Relaxed structures: CdO

Biaxial strain was applied to CdO in the (110) plane. Positive strain is tensile. The atoms and the rest of the lattice relaxed, so that the only stress is the imposed one.

CdO (Fm-3m), relaxed in r2SCAN-L (VASP):
{"group": "Fm-3m", "cell": {"a": 4.741}, "sites": [["Cd", "4a", 0, 0, 0], ["O", "4b", 0, 0, 0.5]]}

CdO (Fm-3m), relaxed in MS2 (VASP):
{"group": "Fm-3m", "cell": {"a": 4.72}, "sites": [["Cd", "4a", 0, 0, 0], ["O", "4b", 0, 0, 0.5]]}

CdO (Fm-3m), relaxed in WC (SIESTA):
{"group": "Fm-3m", "cell": {"a": 4.678}, "sites": [["Cd", "4a", 0, 0, 0], ["O", "4b", 0, 0, 0.5]]}

CdO (Fm-3m), -1% biaxial strain in the (110) plane, relaxed in r2SCAN (our DFT code):
{"group": "Immm", "cell": {"a": 3.294, "b": 3.363, "c": 4.659}, "sites": [["Cd", "2a", 0, 0, 0], ["O", "2c", 0, 0, 0.5]]}

CdO (Fm-3m), -1% biaxial strain in the (110) plane, relaxed in PBEsol (VASP):
{"group": "Immm", "cell": {"a": 3.295, "b": 3.366, "c": 4.66}, "sites": [["Cd", "2a", 0, 0, 0], ["O", "2c", 0, 0, 0.5]]}

CdO (Fm-3m), -1% biaxial strain in the (110) plane, relaxed in r2SCAN-L (VASP):
{"group": "Immm", "cell": {"a": 3.318, "b": 3.388, "c": 4.693}, "sites": [["Cd", "2a", 0, 0, 0], ["O", "2c", 0, 0, 0.5]]}

CdO (Fm-3m), -1% biaxial strain in the (110) plane, relaxed in HSE06 (our DFT code):
{"group": "Immm", "cell": {"a": 3.294, "b": 3.362, "c": 4.659}, "sites": [["Cd", "2a", 0, 0, 0], ["O", "2c", 0, 0, 0.5]]}

CdO (Fm-3m), -1% biaxial strain in the (110) plane, relaxed in WC (SIESTA):
{"group": "Immm", "cell": {"a": 3.275, "b": 3.344, "c": 4.631}, "sites": [["Cd", "2a", 0, 0, 0], ["O", "2c", 0, 0, 0.5]]}

CdO (Fm-3m), +1% biaxial strain in the (110) plane, relaxed in r2SCAN (our DFT code):
{"group": "Immm", "cell": {"a": 3.294, "b": 3.361, "c": 4.753}, "sites": [["Cd", "2a", 0, 0, 0], ["O", "2c", 0, 0, 0.5]]}

CdO (Fm-3m), +1% biaxial strain in the (110) plane, relaxed in PBEsol (VASP):
{"group": "Immm", "cell": {"a": 3.293, "b": 3.362, "c": 4.754}, "sites": [["Cd", "2a", 0, 0, 0], ["O", "2c", 0, 0, 0.5]]}

CdO (Fm-3m), +1% biaxial strain in the (110) plane, relaxed in r2SCAN-L (VASP):
{"group": "Immm", "cell": {"a": 3.318, "b": 3.386, "c": 4.788}, "sites": [["Cd", "2a", 0, 0, 0], ["O", "2c", 0, 0, 0.5]]}

CdO (Fm-3m), +1% biaxial strain in the (110) plane, relaxed in HSE06 (our DFT code):
{"group": "Immm", "cell": {"a": 3.295, "b": 3.361, "c": 4.753}, "sites": [["Cd", "2a", 0, 0, 0], ["O", "2c", 0, 0, 0.5]]}

CdO (Fm-3m), +1% biaxial strain in the (110) plane, relaxed in WC (SIESTA):
{"group": "Immm", "cell": {"a": 3.276, "b": 3.341, "c": 4.725}, "sites": [["Cd", "2a", 0, 0, 0], ["O", "2c", 0, 0, 0.5]]}

CdO (Fm-3m), +2% biaxial strain in the (110) plane, relaxed in r2SCAN (our DFT code):
{"group": "Immm", "cell": {"a": 3.263, "b": 3.394, "c": 4.8}, "sites": [["Cd", "2a", 0, 0, 0], ["O", "2c", 0, 0, 0.5]]}

CdO (Fm-3m), +2% biaxial strain in the (110) plane, relaxed in PBEsol (VASP):
{"group": "Immm", "cell": {"a": 3.26, "b": 3.395, "c": 4.801}, "sites": [["Cd", "2a", 0, 0, 0], ["O", "2c", 0, 0, 0.5]]}

CdO (Fm-3m), +2% biaxial strain in the (110) plane, relaxed in r2SCAN-L (VASP):
{"group": "Immm", "cell": {"a": 3.286, "b": 3.419, "c": 4.835}, "sites": [["Cd", "2a", 0, 0, 0], ["O", "2c", 0, 0, 0.5]]}

CdO (Fm-3m), +2% biaxial strain in the (110) plane, relaxed in MS2 (VASP):
{"group": "Immm", "cell": {"a": 3.269, "b": 3.404, "c": 4.814}, "sites": [["Cd", "2a", 0, 0, 0], ["O", "2c", 0, 0, 0.5]]}

CdO (Fm-3m), +2% biaxial strain in the (110) plane, relaxed in HSE06 (our DFT code):
{"group": "Immm", "cell": {"a": 3.265, "b": 3.394, "c": 4.8}, "sites": [["Cd", "2a", 0, 0, 0], ["O", "2c", 0, 0, 0.5]]}

CdO (Fm-3m), +2% biaxial strain in the (110) plane, relaxed in WC (SIESTA):
{"group": "Immm", "cell": {"a": 3.245, "b": 3.374, "c": 4.771}, "sites": [["Cd", "2a", 0, 0, 0], ["O", "2c", 0, 0, 0.5]]}

CdO (Fm-3m), +2% biaxial strain in the (110) plane, other dimensions held, relaxed in r2SCAN (our DFT code):
{"group": "Immm", "cell": {"a": 3.328, "b": 3.394, "c": 4.8}, "sites": [["Cd", "2a", 0, 0, 0], ["O", "2c", 0, 0, 0.5]]}

CdO (Fm-3m), +2% biaxial strain in the (110) plane, other dimensions held, relaxed in PBEsol (VASP):
{"group": "Immm", "cell": {"a": 3.328, "b": 3.395, "c": 4.801}, "sites": [["Cd", "2a", 0, 0, 0], ["O", "2c", 0, 0, 0.5]]}

CdO (Fm-3m), +2% biaxial strain in the (110) plane, other dimensions held, relaxed in r2SCAN-L (VASP):
{"group": "Immm", "cell": {"a": 3.352, "b": 3.419, "c": 4.835}, "sites": [["Cd", "2a", 0, 0, 0], ["O", "2c", 0, 0, 0.5]]}

CdO (Fm-3m), +2% biaxial strain in the (110) plane, other dimensions held, relaxed in HSE06 (our DFT code):
{"group": "Immm", "cell": {"a": 3.327, "b": 3.394, "c": 4.8}, "sites": [["Cd", "2a", 0, 0, 0], ["O", "2c", 0, 0, 0.5]]}

CdO (Fm-3m), +2% biaxial strain in the (110) plane, other dimensions held, relaxed in WC (SIESTA):
{"group": "Immm", "cell": {"a": 3.308, "b": 3.374, "c": 4.771}, "sites": [["Cd", "2a", 0, 0, 0], ["O", "2c", 0, 0, 0.5]]}
